Relaxed structures: NbRu

The crystal structure of NbRu was changed from P4/mmm to CsCl type or Cmmm. The composition was held, and the atoms and the lattice relaxed within each structure's symmetry.

NbRu (Cmmm), unstable to distortion according to a learned potential, relaxed in PBEsol (GPAW):
{"group": "Cmmm", "cell": {"a": 3.275, "b": 4.545, "c": 4.14}, "sites": [["Nb", "2a", 0, 0, 0], ["Ru", "2c", 0, 0.5, 0.5]]}
